Crystal record: Li2VNbO6 (R3)

This crystal was derived from Li2TaNbO6 (R3; itself made from LiNbO3 by substitution) by replacing Ta by V.

How was it computed?
We optimised the atoms and lattice with plane-wave PBE in our DFT code, keeping the symmetry. We then ran the hybrid PBEsol0 (our DFT code) on the result. For comparison we relaxed it with the machine-learned potential PET-OMat-S and r2SCAN (our DFT code).

Computing times, on virtual CPUs of a shared Intel Xeon (Granite Rapids) server
Method | k-points | One run
PBE (our DFT code) | 6×6×6 | 44 s on 1 CPU
r2SCAN (our DFT code) | 6×6×6 | 42 s on 1 CPU
PBEsol0 (our DFT code) | 3×3×3 | 62 s on 1 CPU
PET-OMat-S | n/a | under 1 s on 1 CPU
One run is the wall time to compute the 10-atom cell from scratch, at fixed geometry with those k-points, plus any analysis of its bands, orbitals and charges, which differs between methods.

In PBE, the valence edge lies off the points of symmetry and was only roughly located, which at times puts the hole mass 10% or more off.

Where are the atoms?
data_Li2VNbO6
_symmetry_space_group_name_H-M 'R3'
_symmetry_Int_Tables_number 146
_cell_length_a 5.105
_cell_length_b 5.105
_cell_length_c 13.781
_cell_angle_alpha 90
_cell_angle_beta 90
_cell_angle_gamma 120
loop_
_atom_site_label
_atom_site_fract_x
_atom_site_fract_y
_atom_site_fract_z
Li1 0 0 0.2888
Li2 0 0 0.778
O1 0.0506 0.3479 0.0631
O2 0.0081 0.6188 0.2266
Nb1 0 0 0.0033
V1 0 0 0.5046

Li has 6 O at 2.04 to 2.27 Å; Nb has 6 O at 1.86 to 2.22 Å; V has 6 O at 1.73 to 2.15 Å.

What does the calculation predict?
Property | Method and value
Band gap (eV) | PBE gives 2.62, PBEsol0 gives 4.71, r2SCAN gives 2.95
Formation energy (eV/atom) | PBE gives −2.423
Volume per atom (Å³) | PBE gives 10.37, PET-OMat-S gives 10.43, r2SCAN gives 10.01
Bulk modulus (GPa) | PET-OMat-S gives 98
Harmonic-mean hole mass (m_e) | PBE gives 3.03

In PBE the gap is indirect; the valence edge is mainly O p; the conduction edge is mainly V d. In VASP, PBE gives a harmonic-mean hole mass of 2.06 m_e.

What is known of its stability?
At 0 K, PET-OMat-S finds no imaginary vibration in a supercell of 80 atoms.